Relaxed structures: ZnSnPSb

In ZnSnPSb, every Sn atom was replaced by Si or Pb. Each began in the structure of ZnSnPSb, and the atoms and the lattice relaxed within its symmetry.

ZnPbPSb (Pmm2), held on the lattice of ZnSnPSb, relaxed in PBE (GPAW):
{"group": "Pmm2", "cell": {"a": 4.264, "b": 4.277, "c": 6.044}, "sites": [["P", "1b", 0, 0.5, 0.2104], ["Pb", "1d", 0.5, 0.5, 0.4732], ["Sb", "1c", 0.5, 0, 0.7848], ["Zn", "1a", 0, 0, 0.0316]]}
